Computed properties of In4GaSb3P2 (Imm2)

This crystal was built from In4GaP5 (Imm2; itself made from InP by substitution) by replacing 60% of the P by Sb in an ordered pattern.

Method
We optimised the atoms and lattice with plane-wave PBEsol in VASP, keeping the symmetry. We then ran rSCAN (VASP) on the result. For comparison we relaxed it with the machine-learned potential PET-OMAD-S.

Computing times, on virtual CPUs of a shared server
Method | k-points | One run
PBEsol (VASP) | 7×7×7 | 3.3 min on 6 CPUs
rSCAN (VASP) | 7×7×7 | 3.1 min on 16 CPUs
PET-OMAD-S | n/a | under 1 s on 1 CPU
One run is the wall time to compute the 10-atom cell from scratch, at fixed geometry with those k-points, plus any analysis of its bands, orbitals and charges, which differs between methods.

The formation energy's elemental references include orthorhombic P.

Structure
data_In4GaSb3P2
_symmetry_space_group_name_H-M 'Imm2'
_symmetry_Int_Tables_number 44
_cell_length_a 4.367
_cell_length_b 21.761
_cell_length_c 6.164
_cell_angle_alpha 90
_cell_angle_beta 90
_cell_angle_gamma 90
loop_
_atom_site_label
_atom_site_fract_x
_atom_site_fract_y
_atom_site_fract_z
Sb1 0 0.2988 0.761
P1 0 0.0894 0.753
Sb2 0.5 0 0.2215
Ga1 0 0 0.9753
In1 0 0.4033 0.0256
In2 0 0.1858 0.9871

Ga has 2 P at 2.38 and 2 Sb at 2.66 Å.

Properties
Band gap (eV): PBEsol gives 0.00, rSCAN gives 0.12
Formation energy (eV/atom): PBEsol gives −0.117, PET-OMAD-S gives −0.121
Volume per atom (Å³): PBEsol gives 29.29, PET-OMAD-S gives 29.22
Bulk modulus (GPa): PET-OMAD-S gives 50

It has no band gap in PBEsol.

Stability
At 0 K, PET-OMAD-S finds no imaginary vibration in a supercell of 80 atoms. Its PBEsol energy of mixing from In4GaP5 and In4GaSb5 in the Imm2 structure is +23 meV/atom.